Relaxed structures from a DFT study of Be on Al's site in Al2O3 (R-3c)

They can include metastable forms and reference structures, such as a clean host or a free molecule. Learned potentials proposed many of the starting structures, and made any amorphous part.

A periodic cell (Al75BeO114, charge +1), relaxed in r2SCAN:
190
Lattice="7.1392 9.6176 4.3319 11.8987 -1.3739 -4.3319 -4.7595 10.9915 -4.3319" pbc="T T T"
O 5.531 9.778 -7.593
O 8.063 11.077 -7.601
Be 6.989 10.047 -6.968
O 8.09 8.665 -6.923
Al 9.548 11.04 -6.361
Al 4.77 10.972 -6.251
Al 7.093 6.93 -6.119
O 8.679 9.36 -5.694
O 6.47 10.835 -5.474
O 8.776 4.235 -5.417
O 6.204 5.487 -5.4
O 10.971 5.505 -5.412
O 4.017 6.744 -5.411
O 8.786 6.728 -5.38
O 11.189 8.345 -5.407
O 1.652 8.358 -5.416
O 3.833 9.617 -5.404
O 1.65 10.888 -5.412
O 11.146 10.878 -5.426
O 4.046 12.466 -5.409
O 8.802 12.453 -5.432
O 6.229 13.73 -5.411
O 10.972 13.737 -5.419
O 8.797 15.003 -5.408
O 6.333 8.267 -5.231
Al 7.129 4.113 -4.563
Al 11.902 4.144 -4.571
Al 0.015 8.246 -4.571
Al 7.153 12.332 -4.595
Al 2.389 12.369 -4.57
Al 11.894 12.366 -4.576
Al 9.538 16.496 -4.567
Al 9.581 8.14 -4.522
Al 4.7 8.218 -4.529
Al 11.896 1.429 -4.114
Al 4.747 5.485 -4.07
Al 9.509 5.462 -4.075
Al 2.376 9.631 -4.088
Al 7.024 9.551 -4.123
Al 11.901 9.622 -4.095
Al -2.279 9.693 -4.091
Al 4.777 13.734 -4.088
Al 9.526 13.742 -4.09
Al 11.927 17.908 -4.062
O 10.256 1.279 -3.253
O 12.632 2.887 -3.252
O 8.07 8.243 -3.261
O 0.727 9.514 -3.25
O 10.222 9.498 -3.3
O 7.877 11.037 -3.328
O 12.621 11.11 -3.253
O -1.585 11.172 -3.291
O 5.693 12.343 -3.258
O 10.44 12.364 -3.255
O 7.873 13.608 -3.255
O -1.643 13.667 -3.278
O 10.27 15.234 -3.252
O 8.069 0 -3.245
O 7.869 2.858 -3.243
O 5.68 4.117 -3.245
O 10.441 4.12 -3.239
O 3.092 5.389 -3.249
O 7.86 5.38 -3.238
O 12.627 5.396 -3.24
O 0.716 6.992 -3.245
O 5.444 6.95 -3.181
O 10.252 6.955 -3.226
O 3.276 8.246 -3.238
O -1.473 8.284 -3.23
O 12.816 8.254 -3.238
O 5.445 9.51 -3.207
O 3.104 11.109 -3.239
O 0.932 12.382 -3.247
O 3.124 13.631 -3.244
O 12.633 13.649 -3.246
O 5.488 15.228 -3.239
O 15.002 15.341 -3.25
O 8.069 16.487 -3.244
O 12.914 16.571 -3.224
O 10.268 17.759 -3.24
Al 9.521 2.742 -2.398
Al 4.755 2.752 -2.416
Al 14.273 2.767 -2.41
Al -2.39 6.891 -2.395
Al 2.371 6.873 -2.397
Al 7.123 6.867 -2.4
Al 11.909 6.873 -2.388
Al 0.028 11.006 -2.403
Al 4.748 10.996 -2.387
Al 9.504 10.981 -2.43
Al 14.272 10.998 -2.399
Al 2.376 15.101 -2.412
Al 7.142 15.108 -2.409
Al 11.91 15.126 -2.386
Al 9.522 19.24 -2.401
Al 4.77 0.014 -1.934
Al 2.381 4.142 -1.942
Al 7.141 4.121 -1.917
Al 11.899 4.126 -1.916
Al 0.01 8.247 -1.921
Al 4.751 8.247 -1.896
Al 9.503 8.24 -1.907
Al 14.285 8.251 -1.913
Al 2.384 12.372 -1.922
Al 7.128 12.365 -1.937
Al 11.888 12.367 -1.924
Al 16.656 12.376 -1.923
Al -0.025 16.482 -1.944
Al 4.759 16.5 -1.904
Al 9.516 16.487 -1.925
O 4.031 1.503 -1.104
O 6.223 2.748 -1.082
O 1.457 2.777 -1.11
O -0.729 4.034 -1.088
O 4.032 4.022 -1.095
O 8.794 4.008 -1.072
O 1.648 5.62 -1.084
O 6.418 5.605 -1.063
O 11.172 5.61 -1.063
O 15.962 5.614 -1.064
O 3.827 6.878 -1.06
O 8.595 6.868 -1.068
O 13.363 6.875 -1.07
O 1.65 8.141 -1.073
O 6.413 8.136 -1.069
O 11.162 8.136 -1.08
O 15.95 8.138 -1.074
O 4.024 9.736 -1.057
O 8.784 9.728 -1.088
O 13.552 9.731 -1.077
O 1.456 11.002 -1.077
O 6.22 10.996 -1.077
O 10.968 10.979 -1.099
O 15.735 11.002 -1.082
O 8.778 12.244 -1.107
O 4.031 12.263 -1.077
O 13.54 12.253 -1.083
O 1.651 13.848 -1.079
O 11.162 13.848 -1.082
O 6.402 13.857 -1.09
O 3.825 15.137 -1.059
O 8.588 15.115 -1.09
O 1.616 16.333 -1.095
O 6.403 16.39 -1.072
O 6.222 19.244 -1.084
O 4.001 18.025 -0.996
Al 2.378 1.427 -0.281
Al 9.507 13.737 -0.254
Al 2.311 17.758 -0.327
Al 4.759 5.501 -0.246
Al 9.518 5.492 -0.226
Al 2.375 9.626 -0.225
Al 7.138 9.623 -0.236
Al 11.899 9.62 -0.244
Al 16.666 9.643 -0.241
Al 4.759 13.748 -0.237
Al 4.775 2.758 0.225
Al 2.378 6.883 0.247
Al 7.14 6.875 0.248
Al 9.519 10.995 0.227
Al 14.28 10.991 0.246
Al 7.131 15.122 0.24
Al 11.899 6.869 0.255
Al 4.758 10.997 0.254
Al 2.38 15.11 0.258
O 5.488 4.238 1.077
O 3.302 5.509 1.089
O 8.061 5.512 1.119
O 5.495 6.769 1.103
O 10.239 6.765 1.113
O 3.106 8.362 1.101
O 7.871 8.36 1.104
O 12.626 8.358 1.087
O 5.686 9.62 1.102
O 10.434 9.626 1.09
O 3.107 10.889 1.095
O 7.875 10.881 1.087
O 12.625 10.882 1.078
O 5.485 12.49 1.083
O 10.243 12.482 1.066
O 8.052 13.747 1.067
O 3.297 13.755 1.093
O 5.476 15.023 1.082
Al 4.754 8.249 1.936
Al 9.518 8.262 1.928
Al 7.139 12.378 1.912
Al 7.141 9.636 2.413
O 6.415 11.126 3.24
O 6.27 8.254 3.305
O 8.78 9.514 3.303

A periodic cell (Al75BeO114, charge +3), relaxed in r2SCAN:
190
Lattice="7.1392 9.6176 4.3319 11.8987 -1.3739 -4.3319 -4.7595 10.9915 -4.3319" pbc="T T T"
O 7.812 8.119 -7.559
O 5.443 9.683 -7.576
Be 6.682 9.013 -6.909
O 7.53 10.392 -6.345
Al 4.683 10.968 -6.342
Al 7.16 6.81 -6.23
Al 9.734 11.136 -6.197
O 8.788 4.243 -5.415
O 6.216 5.489 -5.4
O 10.967 5.524 -5.416
O 4.028 6.756 -5.414
O 8.796 6.768 -5.402
O 1.646 8.364 -5.414
O 6.42 8.369 -5.412
O 11.142 8.381 -5.436
O 3.856 9.619 -5.422
O 8.566 9.875 -5.39
O 1.667 10.88 -5.426
O 6.513 10.942 -5.42
O 11.255 10.901 -5.392
O 4.066 12.446 -5.426
O 8.79 12.489 -5.441
O 6.233 13.745 -5.407
O 10.976 13.726 -5.427
O 8.783 14.999 -5.421
Al 7.138 4.112 -4.565
Al 11.906 4.189 -4.588
Al 4.741 8.229 -4.572
Al -0.019 8.261 -4.581
Al 2.394 12.36 -4.578
Al 9.499 16.49 -4.574
Al 9.606 8.106 -4.486
Al 11.948 12.399 -4.537
Al 7.205 12.493 -4.486
Al 11.765 1.556 -4.237
Al 9.51 5.45 -4.082
Al 4.761 5.496 -4.083
Al -2.435 9.635 -4.065
Al 2.375 9.621 -4.095
Al 11.93 9.628 -4.083
Al 4.759 13.746 -4.084
Al 9.565 13.768 -4.079
Al 11.842 17.826 -4.136
Al 7.12 9.563 -3.949
O 8.058 -0.011 -3.274
O 12.609 2.836 -3.261
O 10.449 4.101 -3.253
O 12.629 5.376 -3.25
O 5.496 6.994 -3.251
O 8.09 8.221 -3.262
O 12.809 8.241 -3.255
O 3.302 8.251 -3.254
O 0.71 9.523 -3.259
O 5.476 9.526 -3.258
O 10.212 9.508 -3.317
O 3.104 11.106 -3.254
O 5.706 12.346 -3.285
O 0.902 12.37 -3.252
O 10.445 12.364 -3.259
O -1.729 13.623 -3.272
O 3.11 13.621 -3.255
O 10.227 17.746 -3.256
O 10.285 1.232 -3.235
O 7.882 2.847 -3.247
O 5.69 4.125 -3.245
O 3.111 5.385 -3.242
O 7.872 5.376 -3.241
O 10.258 6.943 -3.223
O 0.718 6.997 -3.248
O -1.477 8.275 -3.242
O 7.867 11.103 -3.239
O 12.633 11.109 -3.237
O -1.781 11.2 -3.208
O 7.906 13.643 -3.228
O 12.635 13.638 -3.242
O 5.492 15.221 -3.243
O 10.256 15.236 -3.248
O 15.008 15.225 -3.236
O 8.057 16.485 -3.249
O 12.81 16.504 -3.236
Al 9.52 2.744 -2.389
Al 4.783 2.753 -2.426
Al 14.258 2.804 -2.418
Al 7.133 6.844 -2.386
Al -2.368 6.872 -2.418
Al 2.377 6.877 -2.415
Al 11.914 6.865 -2.391
Al 0.021 10.99 -2.41
Al 4.746 11.002 -2.396
Al 9.527 11.001 -2.396
Al 14.282 10.989 -2.409
Al 2.387 15.114 -2.403
Al 7.136 15.129 -2.393
Al 11.895 15.12 -2.395
Al 9.502 19.218 -2.414
Al 16.631 12.383 -1.956
Al 4.785 -0.014 -1.949
Al 2.388 4.136 -1.923
Al 7.15 4.119 -1.919
Al 11.884 4.136 -1.921
Al 4.752 8.239 -1.916
Al 9.518 8.234 -1.875
Al 14.27 8.244 -1.938
Al 0.003 8.252 -1.943
Al 2.382 12.369 -1.924
Al 7.147 12.362 -1.882
Al 11.908 12.368 -1.91
Al 0.004 16.488 -1.929
Al 4.755 16.498 -1.917
Al 9.511 16.488 -1.921
O 4.097 1.489 -1.102
O 6.237 2.748 -1.084
O 4.031 3.999 -1.069
O 8.801 3.997 -1.078
O -0.741 4.077 -1.137
O 1.649 5.61 -1.083
O 6.413 5.604 -1.079
O 11.166 5.611 -1.078
O 15.912 5.599 -1.093
O 3.834 6.87 -1.087
O 8.593 6.866 -1.074
O 13.349 6.871 -1.088
O 1.643 8.137 -1.089
O 6.417 8.14 -1.091
O 11.169 8.143 -1.087
O 15.92 8.123 -1.101
O 4.036 9.731 -1.087
O 8.788 9.729 -1.089
O 13.556 9.728 -1.089
O 1.461 10.984 -1.089
O 6.219 10.989 -1.081
O 10.975 10.984 -1.092
O 15.753 10.993 -1.086
O 4.039 12.259 -1.095
O 8.798 12.254 -1.071
O 13.558 12.253 -1.08
O 11.172 13.848 -1.076
O 1.668 13.855 -1.081
O 6.413 13.851 -1.084
O 3.838 15.124 -1.082
O 8.594 15.119 -1.073
O 1.646 16.377 -1.077
O 6.405 16.389 -1.08
O 4.019 18 -1.072
O 6.194 19.279 -1.059
O 1.431 2.724 -1.02
Al 2.505 1.385 -0.375
Al 16.638 9.592 -0.28
Al 4.759 13.748 -0.255
Al 4.762 5.504 -0.244
Al 9.519 5.49 -0.228
Al 2.386 9.615 -0.249
Al 7.138 9.617 -0.232
Al 11.908 9.621 -0.248
Al 9.524 13.748 -0.238
Al 2.362 17.855 -0.244
Al 4.8 2.772 0.227
Al 2.387 6.88 0.232
Al 11.892 6.867 0.247
Al 4.752 10.992 0.239
Al 9.526 10.992 0.244
Al 14.277 10.996 0.228
Al 2.393 15.12 0.243
Al 7.141 15.126 0.242
Al 7.143 6.871 0.255
O 5.487 4.234 1.09
O 3.301 5.502 1.074
O 8.064 5.498 1.09
O 5.488 6.76 1.079
O 10.247 6.762 1.092
O 3.105 8.359 1.073
O 7.871 8.366 1.099
O 12.619 8.353 1.081
O 5.684 9.631 1.094
O 10.434 9.625 1.098
O 3.104 10.881 1.076
O 7.873 10.881 1.093
O 12.633 10.879 1.07
O 5.485 12.475 1.078
O 10.244 12.471 1.109
O 3.304 13.74 1.08
O 8.069 13.74 1.092
O 5.486 15.01 1.071
Al 4.754 8.243 1.905
Al 9.524 8.24 1.93
Al 7.134 12.367 1.857
Al 7.127 9.615 2.413
O 6.202 8.245 3.253
O 8.751 9.559 3.316
O 6.429 11.12 3.301

A periodic cell (Al31BeO48, charge +3), relaxed in r2SCAN:
80
Lattice="-4.7595 -8.2436 0 -9.5189 0 0 -4.7595 -2.7479 -8.6638" pbc="T T T"
Al -14.243 -8.224 -8.423
Al -9.501 -8.227 -8.41
Al -11.886 -4.129 -8.39
Al -7.131 -4.107 -8.428
O -13.357 -9.633 -7.602
O -8.582 -9.635 -7.591
O -11.151 -8.365 -7.588
O -15.91 -8.286 -7.622
O -8.766 -6.751 -7.573
O -13.516 -6.732 -7.58
O -10.955 -5.499 -7.564
O -6.178 -5.439 -7.56
O -13.551 -4.162 -7.562
O -8.774 -4.231 -7.574
O -6.354 -2.622 -7.631
Be -4.747 -2.729 -7.48
O -11.197 -2.618 -7.529
Al -7.111 -6.791 -6.752
Al -11.863 -6.884 -6.741
Al -9.52 -2.769 -6.742
Al -11.957 -9.642 -6.369
Al -16.55 -9.451 -6.413
Al -14.205 -5.484 -6.308
Al -9.505 -5.515 -6.261
O -4.74 -2.58 -5.674
O -15.02 -9.725 -5.436
O -12.595 -8.155 -5.431
O -7.851 -8.172 -5.424
O -10.411 -6.904 -5.394
O -15.172 -6.834 -5.431
O -12.59 -5.58 -5.404
O -7.854 -5.608 -5.401
O -10.241 -4.026 -5.403
O -8.05 -2.752 -5.425
O -10.333 -9.738 -5.339
O -5.422 -4.012 -5.162
Al -14.258 -8.235 -4.59
Al -9.434 -8.184 -4.491
Al -7.26 -4.116 -4.503
Al -11.719 -4.336 -4.42
Al -11.872 -6.962 -4.082
Al -7.083 -6.863 -4.099
Al -9.525 -2.716 -4.093
Al -4.795 -2.847 -3.607
O -6.195 -8.245 -3.269
O -13.52 -6.997 -3.261
O -6.368 -5.347 -3.28
O -11.193 -2.887 -3.306
O -8.782 -1.26 -3.259
O -3.988 -1.315 -3.28
O -10.924 -8.285 -3.238
O -8.732 -6.998 -3.23
O -11.124 -5.478 -3.193
O -3.742 -4.178 -3.222
O -8.614 -4.113 -3.232
O -6.474 -2.847 -3.173
Al -4.732 -5.553 -2.379
Al -9.475 -5.517 -2.384
Al -2.337 -1.375 -2.405
Al -7.165 -1.348 -2.358
Al -14.272 -8.255 -1.965
Al -9.507 -8.242 -1.867
Al -7.141 -4.1 -1.855
Al -11.868 -4.133 -1.833
O -12.623 -8.354 -1.085
O -7.849 -8.372 -1.099
O -10.219 -6.763 -1.062
O -5.465 -6.766 -1.104
O -12.812 -5.504 -1.073
O -8.038 -5.498 -1.086
O -10.216 -4.23 -1.078
O -5.456 -4.221 -1.098
O -3.095 -2.64 -1.083
O -10.424 -1.379 -1.105
O -5.664 -1.375 -1.062
O -7.861 -2.619 -1.046
Al -11.881 -6.874 -0.305
Al -7.113 -6.879 -0.289
Al -9.51 -2.737 -0.253
Al -4.741 -2.741 -0.206

A periodic cell (Al31BeO48, charge +3), relaxed in HSE06:
80
Lattice="-4.7595 -8.2436 0 -9.5189 0 0 -4.7595 -2.7479 -8.6638" pbc="T T T"
Al -9.646 -8.052 -8.581
Al -7.176 -4.14 -8.481
Al -14.239 -8.212 -8.442
Al -11.962 -4.097 -8.396
O -13.369 -9.62 -7.613
O -15.999 -8.353 -7.62
O -11.131 -8.377 -7.589
O -13.538 -6.767 -7.571
O -8.819 -6.761 -7.608
O -10.994 -5.476 -7.593
O -6.225 -5.479 -7.598
O -13.607 -4.251 -7.573
O -8.818 -4.225 -7.61
O -6.451 -2.676 -7.59
O -11.291 -2.536 -7.553
Be -5.208 -3.344 -6.919
Al -7.163 -6.811 -6.771
Al -9.514 -2.762 -6.755
Al -11.875 -6.869 -6.743
Al -11.961 -9.637 -6.355
O -9.13 -10.213 -6.333
Al -9.522 -5.485 -6.281
Al -16.424 -9.467 -6.211
Al -14.239 -5.549 -6.243
O -10.111 -9.676 -5.451
O -7.848 -8.111 -5.465
O -14.905 -9.713 -5.402
O -12.568 -8.156 -5.429
O -15.177 -6.89 -5.427
O -10.413 -6.853 -5.415
O -12.596 -5.61 -5.407
O -7.861 -5.601 -5.446
O -10.259 -3.987 -5.445
O -5.465 -3.999 -5.43
O -8.036 -2.748 -5.438
O -12.881 -2.462 -5.439
Al -7.135 -4.125 -4.608
Al -14.212 -8.225 -4.546
Al -9.428 -8.117 -4.517
Al -11.787 -4.261 -4.49
Al -11.862 -6.909 -4.102
Al -7.075 -6.843 -4.109
Al -9.477 -2.727 -4.086
Al -4.768 -2.798 -3.963
O -10.931 -8.259 -3.28
O -6.189 -8.23 -3.261
O -13.51 -6.983 -3.255
O -8.727 -6.963 -3.258
O -6.384 -5.358 -3.276
O -8.58 -4.111 -3.268
O -3.787 -4.144 -3.273
O -11.186 -2.863 -3.322
O -6.416 -2.827 -3.273
O -4.019 -1.262 -3.255
O -11.145 -5.423 -3.213
O -8.764 -1.243 -3.236
Al -4.75 -5.519 -2.476
Al -9.469 -5.487 -2.42
Al -7.13 -1.357 -2.394
Al -2.352 -1.367 -2.437
Al -9.481 -8.258 -1.934
Al -14.277 -8.248 -1.916
Al -11.888 -4.116 -1.882
Al -7.157 -4.086 -1.949
O -5.487 -4.156 -1.16
O -7.851 -8.361 -1.11
O -10.167 -6.751 -1.118
O -5.457 -6.733 -1.056
O -8.03 -5.474 -1.091
O -10.237 -4.237 -1.084
O -7.871 -2.604 -1.088
O -3.127 -2.636 -1.107
O -10.448 -1.382 -1.109
O -5.707 -1.313 -1.077
O -12.649 -8.3 -1.034
O -12.84 -5.516 -1.03
Al -11.759 -6.858 -0.383
Al -7.137 -6.886 -0.293
Al -9.522 -2.742 -0.253
Al -4.793 -2.669 -0.26

A periodic cell (Al31BeO48, charge +1), relaxed in HSE06:
80
Lattice="-4.7595 -8.2436 0 -9.5189 0 0 -4.7595 -2.7479 -8.6638" pbc="T T T"
Al -14.26 -8.256 -8.416
Al -9.523 -8.195 -8.448
Al -11.789 -4.057 -8.425
Al -7.1 -4.077 -8.418
O -13.34 -9.611 -7.577
O -8.595 -9.535 -7.606
O -15.913 -8.308 -7.607
O -11.168 -8.326 -7.592
O -13.562 -6.65 -7.587
O -8.767 -6.724 -7.596
O -10.977 -5.461 -7.564
O -6.124 -5.411 -7.56
O -8.756 -4.22 -7.59
O -11.104 -2.569 -7.629
O -6.367 -2.583 -7.607
Be -4.907 -2.319 -6.974
O -13.323 -3.683 -6.895
Al -11.911 -6.864 -6.742
Al -7.122 -6.843 -6.73
Al -9.489 -2.75 -6.735
Al -16.631 -9.578 -6.366
Al -11.882 -9.639 -6.259
Al -9.514 -5.515 -6.262
Al -14.328 -5.442 -6.12
O -12.748 -3.031 -5.725
O -10.188 -9.792 -5.483
O -15.033 -9.749 -5.429
O -12.636 -8.166 -5.42
O -7.856 -8.177 -5.431
O -15.214 -6.89 -5.403
O -10.44 -6.901 -5.428
O -12.631 -5.663 -5.397
O -7.881 -5.649 -5.408
O -10.226 -4.04 -5.415
O -8.068 -2.754 -5.407
O -5.579 -4.112 -5.225
Al -14.29 -8.27 -4.572
Al -9.508 -8.293 -4.609
Al -11.841 -4.244 -4.549
Al -7.209 -4.167 -4.528
Al -11.903 -6.934 -4.101
Al -7.143 -6.903 -4.075
Al -9.529 -2.756 -4.103
Al -4.89 -2.824 -4.126
O -10.98 -8.288 -3.258
O -8.797 -7.026 -3.257
O -11.176 -5.43 -3.259
O -3.839 -4.132 -3.284
O -11.2 -2.881 -3.303
O -4.036 -1.338 -3.327
O -6.224 -8.279 -3.243
O -13.556 -7.008 -3.248
O -6.47 -5.423 -3.181
O -8.631 -4.13 -3.223
O -6.472 -2.865 -3.191
O -8.81 -1.278 -3.235
Al -9.529 -5.536 -2.416
Al -4.783 -5.512 -2.427
Al -7.167 -1.374 -2.395
Al -2.411 -1.401 -2.433
Al -11.941 -4.13 -1.96
Al -9.518 -8.254 -1.947
Al -14.294 -8.244 -1.923
Al -7.149 -4.116 -1.888
O -7.858 -8.365 -1.104
O -10.249 -6.768 -1.105
O -5.49 -6.751 -1.09
O -12.836 -5.485 -1.118
O -8.086 -5.478 -1.057
O -10.293 -4.282 -1.12
O -5.484 -4.21 -1.079
O -3.082 -2.636 -1.096
O -5.671 -1.374 -1.088
O -12.642 -8.367 -1.035
O -7.906 -2.59 -0.984
O -10.4 -1.383 -1.043
Al -11.908 -6.834 -0.292
Al -9.598 -2.866 -0.333
Al -7.132 -6.856 -0.249
Al -4.722 -2.73 -0.244

A periodic cell (Al31BeO48, charge -1), relaxed in HSE06:
80
Lattice="-4.7595 -8.2436 0 -9.5189 0 0 -4.7595 -2.7479 -8.6638" pbc="T T T"
Al -9.513 -8.257 -8.415
Al -14.276 -8.245 -8.408
Al -11.909 -4.12 -8.415
Al -7.127 -4.114 -8.414
O -8.618 -9.666 -7.6
O -13.336 -9.623 -7.58
O -15.938 -8.369 -7.58
O -11.163 -8.351 -7.582
O -8.787 -6.763 -7.575
O -13.553 -6.741 -7.58
O -10.978 -5.495 -7.574
O -6.221 -5.496 -7.582
O -13.576 -4.189 -7.6
O -8.784 -4.231 -7.574
O -11.166 -2.643 -7.582
O -6.354 -2.634 -7.6
Be -4.757 -2.749 -7.206
Al -11.91 -6.875 -6.729
Al -7.127 -6.881 -6.729
Al -9.513 -2.736 -6.729
Al -16.724 -9.674 -6.241
Al -11.815 -9.651 -6.241
Al -9.516 -5.497 -6.248
Al -14.289 -5.411 -6.241
O -15.009 -9.734 -5.42
O -12.621 -8.137 -5.421
O -7.87 -8.136 -5.416
O -15.199 -6.866 -5.42
O -10.442 -6.861 -5.405
O -12.624 -5.606 -5.416
O -7.872 -5.618 -5.404
O -10.236 -4.015 -5.405
O -8.056 -2.752 -5.416
O -10.264 -9.68 -5.348
O -5.522 -4.056 -5.346
O -12.764 -2.759 -5.348
Al -14.276 -8.245 -4.596
Al -9.522 -8.249 -4.56
Al -11.897 -4.118 -4.561
Al -7.132 -4.126 -4.56
Al -4.758 -2.75 -4.236
Al -11.899 -6.87 -4.09
Al -7.138 -6.874 -4.089
Al -9.514 -2.748 -4.09
O -6.214 -8.251 -3.254
O -13.552 -6.979 -3.254
O -8.783 -1.26 -3.254
O -10.982 -8.221 -3.218
O -8.787 -6.978 -3.241
O -11.165 -5.387 -3.241
O -6.425 -5.403 -3.217
O -8.597 -4.124 -3.241
O -3.829 -4.123 -3.236
O -11.143 -2.865 -3.217
O -6.411 -2.865 -3.236
O -4.032 -1.257 -3.237
Al -9.517 -5.497 -2.396
Al -4.758 -5.485 -2.413
Al -7.125 -1.38 -2.413
Al -2.388 -1.382 -2.413
Al -9.514 -8.252 -1.924
Al -14.276 -8.245 -1.941
Al -11.903 -4.121 -1.925
Al -7.131 -4.118 -1.924
O -12.625 -8.358 -1.09
O -7.862 -8.355 -1.075
O -10.239 -6.762 -1.073
O -5.486 -6.76 -1.091
O -12.818 -5.5 -1.076
O -8.062 -5.49 -1.072
O -10.249 -4.241 -1.073
O -5.484 -4.237 -1.072
O -7.87 -2.638 -1.076
O -3.106 -2.636 -1.072
O -10.439 -1.375 -1.09
O -5.681 -1.376 -1.072
Al -11.895 -6.877 -0.234
Al -7.132 -6.866 -0.234
Al -9.523 -2.747 -0.234
Al -4.757 -2.749 -0.237

A periodic cell (Al31BeO48, net moment 1 μB), relaxed in HSE06:
80
Lattice="-4.7595 -8.2436 0 -9.5189 0 0 -4.7595 -2.7479 -8.6638" pbc="T T T"
Al -14.276 -8.253 -8.41
Al -9.509 -8.241 -8.421
Al -11.896 -4.12 -8.416
Al -7.136 -4.122 -8.417
O -8.618 -9.661 -7.624
O -13.323 -9.624 -7.579
O -15.937 -8.368 -7.58
O -11.147 -8.369 -7.575
O -8.788 -6.758 -7.575
O -13.535 -6.747 -7.594
O -10.977 -5.498 -7.575
O -6.209 -5.493 -7.568
O -13.586 -4.187 -7.591
O -8.785 -4.228 -7.571
O -6.329 -2.662 -7.584
O -11.174 -2.643 -7.575
Be -4.733 -2.73 -7.419
Al -11.885 -6.889 -6.731
Al -7.136 -6.887 -6.735
Al -9.516 -2.734 -6.731
Al -14.247 -5.509 -6.312
Al -9.522 -5.494 -6.25
Al -16.736 -9.686 -6.24
Al -11.807 -9.652 -6.235
O -15.013 -9.737 -5.419
O -12.616 -8.138 -5.424
O -7.88 -8.141 -5.42
O -15.196 -6.873 -5.435
O -10.444 -6.865 -5.407
O -12.632 -5.608 -5.429
O -7.881 -5.613 -5.4
O -10.238 -4.01 -5.4
O -8.053 -2.756 -5.415
O -10.276 -9.717 -5.307
O -12.784 -2.761 -5.319
O -5.527 -4.162 -5.238
Al -14.271 -8.248 -4.6
Al -9.53 -8.243 -4.556
Al -11.9 -4.123 -4.56
Al -7.25 -4.117 -4.506
Al -4.728 -2.696 -4.151
Al -11.898 -6.87 -4.091
Al -7.141 -6.885 -4.109
Al -9.546 -2.729 -4.087
O -6.213 -8.245 -3.261
O -13.551 -6.976 -3.258
O -6.399 -5.377 -3.271
O -8.786 -1.256 -3.256
O -10.977 -8.214 -3.212
O -8.778 -6.968 -3.24
O -11.171 -5.381 -3.245
O -8.615 -4.108 -3.225
O -3.846 -4.113 -3.236
O -11.158 -2.858 -3.211
O -6.42 -2.866 -3.23
O -4.025 -1.24 -3.217
Al -9.524 -5.499 -2.394
Al -4.743 -5.486 -2.404
Al -7.129 -1.367 -2.41
Al -2.378 -1.369 -2.4
Al -14.273 -8.24 -1.958
Al -9.51 -8.245 -1.914
Al -11.901 -4.115 -1.921
Al -7.126 -4.098 -1.899
O -12.631 -8.354 -1.083
O -7.856 -8.351 -1.066
O -10.234 -6.758 -1.07
O -5.488 -6.758 -1.099
O -12.816 -5.495 -1.083
O -8.048 -5.487 -1.085
O -10.249 -4.242 -1.07
O -5.482 -4.237 -1.069
O -7.869 -2.626 -1.072
O -3.102 -2.634 -1.066
O -10.434 -1.367 -1.09
O -5.681 -1.373 -1.07
Al -9.524 -2.749 -0.263
Al -11.889 -6.869 -0.239
Al -7.133 -6.863 -0.237
Al -4.755 -2.744 -0.233

A periodic cell (Al31BeO48, charge +2, net moment 1 μB), relaxed in HSE06:
80
Lattice="-4.7595 -8.2436 0 -9.5189 0 0 -4.7595 -2.7479 -8.6638" pbc="T T T"
Al -9.522 -8.188 -8.452
Al -11.759 -4.066 -8.472
Al -14.267 -8.256 -8.428
Al -7.104 -4.068 -8.42
O -13.348 -9.604 -7.588
O -8.602 -9.532 -7.609
O -15.918 -8.311 -7.614
O -11.161 -8.333 -7.594
O -8.769 -6.72 -7.605
O -13.547 -6.65 -7.597
O -10.98 -5.459 -7.574
O -8.764 -4.215 -7.593
O -11.142 -2.592 -7.615
O -6.375 -2.584 -7.603
O -6.106 -5.393 -7.543
Be -4.92 -2.287 -6.99
O -13.462 -3.661 -6.777
Al -11.888 -6.871 -6.748
Al -7.131 -6.845 -6.75
Al -9.505 -2.745 -6.746
Al -16.645 -9.582 -6.362
Al -11.896 -9.636 -6.271
Al -9.521 -5.512 -6.272
Al -14.278 -5.54 -6.176
O -12.798 -3.012 -5.64
O -10.201 -9.846 -5.465
O -15.041 -9.749 -5.431
O -12.632 -8.164 -5.429
O -7.869 -8.175 -5.439
O -15.214 -6.911 -5.428
O -10.438 -6.906 -5.438
O -12.624 -5.662 -5.403
O -7.889 -5.637 -5.418
O -10.23 -4.036 -5.416
O -8.075 -2.752 -5.417
O -5.59 -4.243 -5.1
Al -14.283 -8.272 -4.577
Al -9.515 -8.288 -4.609
Al -11.839 -4.242 -4.545
Al -7.322 -4.141 -4.516
Al -11.899 -6.928 -4.106
Al -7.149 -6.923 -4.12
Al -9.565 -2.732 -4.104
Al -4.856 -2.778 -4.049
O -10.969 -8.28 -3.271
O -6.221 -8.264 -3.252
O -13.548 -7.003 -3.255
O -8.782 -7.005 -3.261
O -11.176 -5.425 -3.261
O -6.4 -5.383 -3.289
O -3.836 -4.12 -3.271
O -11.208 -2.872 -3.294
O -4.027 -1.314 -3.31
O -8.641 -4.114 -3.219
O -6.481 -2.853 -3.202
O -8.813 -1.272 -3.245
Al -9.531 -5.532 -2.418
Al -4.744 -5.509 -2.416
Al -2.396 -1.382 -2.423
Al -7.169 -1.35 -2.415
Al -11.926 -4.123 -1.95
Al -14.29 -8.235 -1.93
Al -9.503 -8.242 -1.948
Al -7.144 -4.069 -1.869
O -7.851 -8.356 -1.104
O -10.24 -6.768 -1.104
O -5.496 -6.735 -1.116
O -12.831 -5.481 -1.118
O -8.061 -5.469 -1.089
O -10.284 -4.276 -1.114
O -5.483 -4.204 -1.09
O -3.068 -2.628 -1.089
O -5.657 -1.373 -1.107
O -12.637 -8.361 -1.042
O -7.904 -2.577 -0.99
O -10.4 -1.371 -1.05
Al -7.132 -6.85 -0.259
Al -11.906 -6.831 -0.288
Al -9.597 -2.849 -0.349
Al -4.709 -2.727 -0.251
